Relaxed structures: Zr9Si15GeC23

A second Ge atom was put on C sites at different distances from the first, in Ge-doped Zr3Si5C8. All runs used one cell of 48 atoms, in which the atoms and the lattice relaxed.

Zr9Si15GeC23 (P31m), relaxed in PBEsol:
{"group": "P31m", "cell": {"a": 5.65, "c": 22.045}, "sites": [["C", "1a", 0, 0, 0.6226], ["C", "2b", "1/3", "2/3", 0.1463], ["C", "2b", "1/3", "2/3", 0.6226], ["C", "3c", 0, 0.3248, 0.8785], ["C", "3c", 0, 0.333, 0.3675], ["C", "3c", 0, 0.6239, 0.9886], ["C", "3c", 0, 0.6666, 0.7341], ["C", "3c", 0, 0.6667, 0.5101], ["C", "3c", 0, 0.6675, 0.2573], ["Ge", "1a", 0, 0, 0.1182], ["Si", "1a", 0, 0, 0.5355], ["Si", "2b", "1/3", "2/3", 0.5355], ["Si", "3c", 0, 0.3324, 0.2835], ["Si", "3c", 0, 0.6301, 0.1707], ["Si", "3c", 0, 0.6519, 0.9035], ["Si", "3c", 0, 0.6665, 0.6486], ["Zr", "1a", 0, 0, 0.9977], ["Zr", "2b", "1/3", "2/3", 0.04], ["Zr", "3c", 0, 0.3324, 0.7767], ["Zr", "3c", 0, 0.6664, 0.4082]]}

Zr9Si15GeC23 (P31m), relaxed in r2SCAN:
{"group": "P31m", "cell": {"a": 5.681, "c": 22.096}, "sites": [["C", "1a", 0, 0, 0.6225], ["C", "2b", "1/3", "2/3", 0.1462], ["C", "2b", "1/3", "2/3", 0.6224], ["C", "3c", 0, 0.3267, 0.8781], ["C", "3c", 0, 0.3328, 0.3673], ["C", "3c", 0, 0.628, 0.9887], ["C", "3c", 0, 0.6665, 0.7339], ["C", "3c", 0, 0.6667, 0.5099], ["C", "3c", 0, 0.6667, 0.2572], ["Ge", "1a", 0, 0, 0.1212], ["Si", "1a", 0, 0, 0.5355], ["Si", "2b", "1/3", "2/3", 0.5355], ["Si", "3c", 0, 0.3323, 0.2836], ["Si", "3c", 0, 0.6289, 0.1707], ["Si", "3c", 0, 0.6531, 0.9038], ["Si", "3c", 0, 0.6665, 0.6487], ["Zr", "1a", 0, 0, 0.0012], ["Zr", "2b", "1/3", "2/3", 0.0393], ["Zr", "3c", 0, 0.3324, 0.776], ["Zr", "3c", 0, 0.6664, 0.4076]]}

Zr9Si15Ge2C22 (P3), close pair, spin-polarized, relaxed in PBEsol:
{"group": "P3", "cell": {"a": 5.682, "c": 22.579}, "sites": [["C", "1a", 0, 0, 0.6219], ["C", "1b", "1/3", "2/3", 0.6219], ["C", "1c", "2/3", "1/3", 0.1532], ["C", "1c", "2/3", "1/3", 0.6218], ["C", "3d", 0.0001, 0.6668, 0.5121], ["C", "3d", 0.0011, 0.3333, 0.3736], ["C", "3d", 0.0028, 0.3334, 0.8706], ["C", "3d", 0.3337, 0.3333, 0.7307], ["C", "3d", 0.3338, 0.3334, 0.266], ["C", "3d", 0.3621, 0.3331, 0.9792], ["Ge", "1a", 0, 0, 0.1271], ["Ge", "1b", "1/3", "2/3", 0.1269], ["Si", "1a", 0, 0, 0.5371], ["Si", "1b", "1/3", "2/3", 0.5371], ["Si", "1c", "2/3", "1/3", 0.5371], ["Si", "3d", 0.0013, 0.3333, 0.292], ["Si", "3d", 0.3335, 0.3333, 0.6476], ["Si", "3d", 0.3393, 0.3333, 0.8955], ["Si", "3d", 0.3682, 0.3334, 0.1822], ["Zr", "1a", 0, 0, 0.0103], ["Zr", "1b", "1/3", "2/3", 0.0101], ["Zr", "1c", "2/3", "1/3", 0.0359], ["Zr", "3d", 0.0006, 0.3333, 0.7718], ["Zr", "3d", 0.334, 0.3333, 0.4132]]}

Zr9Si15Ge2C22 (Cm), far pair, relaxed in PBEsol:
{"group": "Cm", "cell": {"a": 5.544, "b": 9.624, "c": 21.974, "beta": 90.04}, "sites": [["C", "2a", 0.039, 0, 0.3852], ["C", "2a", 0.0437, 0, 0.6333], ["C", "2a", 0.0545, 0, 0.0075], ["C", "2a", 0.2139, 0.5, 0.745], ["C", "2a", 0.3759, 0, 0.5007], ["C", "2a", 0.3871, 0, 0.1223], ["C", "4b", 0.0398, 0.3335, 0.6332], ["C", "4b", 0.0469, 0.3373, 0.0078], ["C", "4b", 0.0479, 0.327, 0.3883], ["C", "4b", 0.2055, 0.1695, 0.7454], ["C", "4b", 0.3466, 0.3406, 0.2675], ["C", "4b", 0.3744, 0.3335, 0.8663], ["C", "4b", 0.3757, 0.3348, 0.5049], ["C", "4b", 0.3911, 0.3294, 0.1217], ["Ge", "2a", 0.0501, 0.5, 0.2794], ["Ge", "2a", 0.3755, 0, 0.8708], ["Si", "2a", 0.037, 0, 0.472], ["Si", "2a", 0.0437, 0, 0.7161], ["Si", "2a", 0.0709, 0, 0.0902], ["Si", "2a", 0.2582, 0.5, 0.8301], ["Si", "2a", 0.38, 0, 0.3729], ["Si", "4b", 0.0406, 0.3339, 0.7161], ["Si", "4b", 0.0456, 0.3292, 0.4734], ["Si", "4b", 0.0486, 0.3313, 0.0909], ["Si", "4b", 0.1826, 0.1918, 0.8306], ["Si", "4b", 0.3769, 0.3327, 0.3529], ["Zr", "2a", 0.2079, 0.5, 0.5869], ["Zr", "2a", 0.2224, 0.5, 0.9597], ["Zr", "2a", 0.2397, 0.5, 0.1824], ["Zr", "4b", 0.1857, 0.1666, 0.2049], ["Zr", "4b", 0.2054, 0.1672, 0.5862], ["Zr", "4b", 0.2149, 0.1698, 0.9606]]}

Zr9Si15Ge2C22 (Cm), far pair, relaxed in r2SCAN:
{"group": "Cm", "cell": {"a": 5.573, "b": 9.664, "c": 22.115, "beta": 90.24}, "sites": [["C", "2a", 0.0391, 0, 0.3858], ["C", "2a", 0.0465, 0, 0.6337], ["C", "2a", 0.0535, 0, 0.0075], ["C", "2a", 0.2178, 0.5, 0.7448], ["C", "2a", 0.3761, 0, 0.5015], ["C", "2a", 0.3834, 0, 0.1204], ["C", "4b", 0.0437, 0.3339, 0.6335], ["C", "4b", 0.0449, 0.3361, 0.0074], ["C", "4b", 0.0455, 0.3279, 0.3889], ["C", "4b", 0.2103, 0.1693, 0.7448], ["C", "4b", 0.3471, 0.3376, 0.2693], ["C", "4b", 0.3764, 0.3346, 0.5046], ["C", "4b", 0.3814, 0.3333, 0.8634], ["C", "4b", 0.3857, 0.3299, 0.1206], ["Ge", "2a", 0.0452, 0.5, 0.2786], ["Ge", "2a", 0.3811, 0, 0.8703], ["Si", "2a", 0.038, 0, 0.4719], ["Si", "2a", 0.0469, 0, 0.7161], ["Si", "2a", 0.0662, 0, 0.0902], ["Si", "2a", 0.2611, 0.5, 0.8298], ["Si", "2a", 0.3788, 0, 0.3716], ["Si", "4b", 0.0426, 0.3309, 0.0904], ["Si", "4b", 0.045, 0.3296, 0.4732], ["Si", "4b", 0.0451, 0.3339, 0.7159], ["Si", "4b", 0.1908, 0.1902, 0.8296], ["Si", "4b", 0.3746, 0.3325, 0.3538], ["Zr", "2a", 0.2115, 0.5, 0.588], ["Zr", "2a", 0.2167, 0.5, 0.9612], ["Zr", "2a", 0.2345, 0.5, 0.1825], ["Zr", "4b", 0.1762, 0.1673, 0.2072], ["Zr", "4b", 0.2093, 0.167, 0.5878], ["Zr", "4b", 0.2112, 0.1685, 0.9607]]}
